Tetragonal Cs2KMoBrF5 from first principles

Cs2KMoBrF5 was derived from Cs2KMoCl6 (Fm-3m) by replacing Cl by Br, then replacing 83.3% of the Br by F in an ordered pattern.

How was it computed?
The DFT code relaxed the cell in HSE06, with the DFT code's soft PAW datasets, plane waves to 420 eV, Gaussian smearing of 0.02 eV. A copy was also relaxed with r2SCAN and the hybrid HSEsol.

Computing times, on virtual CPUs of a shared Intel Xeon server
Method | k-points | One run
HSE06 | 4×4×4 | 1.8 min on 4 CPUs
r2SCAN | 4×4×4 | 2.2 min on 1 CPU
HSEsol | 3×3×3 | 1.9 min on 2 CPUs
One run is the wall time to compute the 10-atom cell from scratch, at fixed geometry with those k-points, plus any analysis of its bands, orbitals and charges, which differs between methods. Semilocal runs correct the energies, forces and stresses of HSEsol for a coarse k-mesh, and a single run's time leaves them out.

The formation energy's elemental references include the Br2 molecule. HSEsol is HSE06's screened hybrid on PBEsol in place of PBE. Bulk Cs2KMoBrF5 was computed with parallel spins. At its relaxed geometry under PBEsol, the lower of two antiparallel starts ends within 15 meV per magnetic atom, so the true order is left open.

Where are the atoms?
data_Cs2KMoBrF5
_symmetry_space_group_name_H-M 'I4mm'
_symmetry_Int_Tables_number 107
_cell_length_a 6.708
_cell_length_b 6.708
_cell_length_c 10.869
_cell_angle_alpha 90
_cell_angle_beta 90
_cell_angle_gamma 90
loop_
_atom_site_label
_atom_site_fract_x
_atom_site_fract_y
_atom_site_fract_z
F1 0.2829 0.2829 0.0278
Br1 0 0 0.285
F2 0 0 0.7149
K1 0 0 0.967
Mo1 0 0 0.5255
Cs1 0 0.5 0.1982

What does the calculation predict?
Band gap (eV): HSE06 gives 3.77, r2SCAN gives 2.70, HSEsol gives 3.73
Formation energy (eV/atom): HSE06 gives −2.582, r2SCAN gives −2.690
Spin moment per atom (μB): HSE06 gives 0.30, r2SCAN gives 0.30, HSEsol gives 0.30
Volume per atom (Å³): HSE06 gives 24.45, r2SCAN gives 23.70, HSEsol gives 23.28

PBEsol in a DFT program disagrees on the band gap, giving 1.56 eV. PBEsol+DMFT in the program w2dynamics has no result, as its self-consistent loop didn't settle.

What is known of its stability?
At 0 K, HSE06 finds no imaginary vibration at the zone centre.